Ba2FeCrF9 (P21)

The starting structure is that of Ba2CuAlF9 (P21), with Al replaced by Cr, and Cu replaced by Fe.

Method
VASP relaxed the atoms and the lattice in PBE+U, with PBE PAW potentials (F, Cr_pv, Fe_pv, Ba_sv_GW), a 520 eV cutoff, Gaussian smearing of 0.05 eV, U = 3.7 eV on Cr d, U = 5.3 eV on Fe d and 4×3×3 k-points along the computed cell's own vectors. r2SCAN was run once at that geometry, with no U, from the same starting spins. Its potential for Cr has the 3p shell in the core. The spins are collinear and spin–orbit coupling is left out, so no moment has an orbital part. An atom's moment is the part within a sphere round it, so the atoms' moments needn't add up to the cell's. In a test, such moments on V to Ni lay typically 0.2 to 0.4 μB from measured ordered moments. In a test, a search of spin orders like the one below ended with antiparallel spins for three in four known antiferromagnets, and with parallel ones for seven in eight ferromagnets.

Computing times, on virtual CPUs of a shared server
Method | k-points | Work | Runs | Total CPU time
PBE+U (VASP) | 4×3×3 | 1 cell of 26 atoms, relaxed | 8 | 20 h
r2SCAN (VASP) | 4×3×3 | 1 cell of 26 atoms, fixed geometry | 1 | 2.8 h
A total includes any relaxation, mostly from another method's geometry, and further runs for band edges, spin states, other properties or references, whose cells and meshes can differ.

The PBE+U formation energy is against the pure elements, each relaxed by the same method but with no U on Cr or Fe. It includes the fitted corrections of Wang et al. (2021) that the Materials Project uses: −0.462 eV for each F, −1.999 eV for each Cr and −2.256 eV for each Fe. In a test on known compounds, such values lay typically 0.05 eV per atom from measured enthalpies, and over 0.18 in one case of ten. It doesn't show whether the crystal is stable against other compounds.

Structure
The crystal is monoclinic (P21). Its 26-atom cell in extended XYZ format, in Å:
26
Lattice="5.875 0 -0.0327 0 7.6993 0 -0.2154 0 9.0611" pbc="T T T"
F 0.151 6.678 1.511
F 5.508 2.828 7.517
F 5.706 1.625 2.826
F -0.047 5.475 6.202
F 3.126 6.155 1.568
F 2.534 2.305 7.461
F 2.976 1.331 2.778
F 2.683 5.18 6.25
F 0.975 4.007 0.737
F 4.684 0.157 8.291
F 4.25 2.493 4.965
F 1.409 6.342 4.064
F 5.461 4.322 3.282
F 0.199 0.472 5.747
F 4.049 3.139 1.119
F 1.611 6.989 7.909
F 2.667 3.985 3.377
F 2.993 0.135 5.652
Cr 4.191 2.823 2.989
Cr 1.469 6.673 6.039
Fe 1.417 5.216 2.208
Fe 4.242 1.366 6.821
Ba 4.404 5.198 8.565
Ba 1.256 1.349 0.464
Ba 1.162 3.075 5.438
Ba 4.497 6.925 3.591

Spin moments in μB, in the same order of atoms:
PBE+U: 0.02 0.02 0.00 0.00 0.02 0.02 0.00 0.00 0.04 0.04 0.01 0.01 0.01 0.01 0.01 0.01 0.01 0.01 2.92 2.92 3.77 3.77 0.00 0.00 0.00 0.00
r2SCAN: 0.04 0.04 0.01 0.01 0.04 0.04 0.01 0.01 0.07 0.07 0.03 0.03 0.02 0.02 0.02 0.02 0.03 0.03 2.88 2.88 3.68 3.68 0.00 0.00 0.00 0.00

Results
Property | Method and value
Net spin moment of the 26-atom cell | PBE+U gives 14.00 μB, r2SCAN gives 13.99 μB
Formation energy | PBE+U gives −3.506 eV/atom
Volume | PBE+U gives 15.76 Å³ per atom

In PBE+U the state given has parallel spins, and a gap at the computed k-points. Its spins started with sizes of 4 μB on Cr and 5 μB on Fe. The crystal was first relaxed from a start with parallel spins, and two other patterns of signs were then tried at that geometry. The first state is the one given. The nearest other had antiparallel spins that don't cancel, with a net moment of 2.00 μB for this cell, and lay 2 meV per atom of Cr or Fe above it. So small a difference leaves the true order open. The relaxation kept the symmetry of the atoms and their starting spins. Any distortions of under 0.02 Å were then averaged out.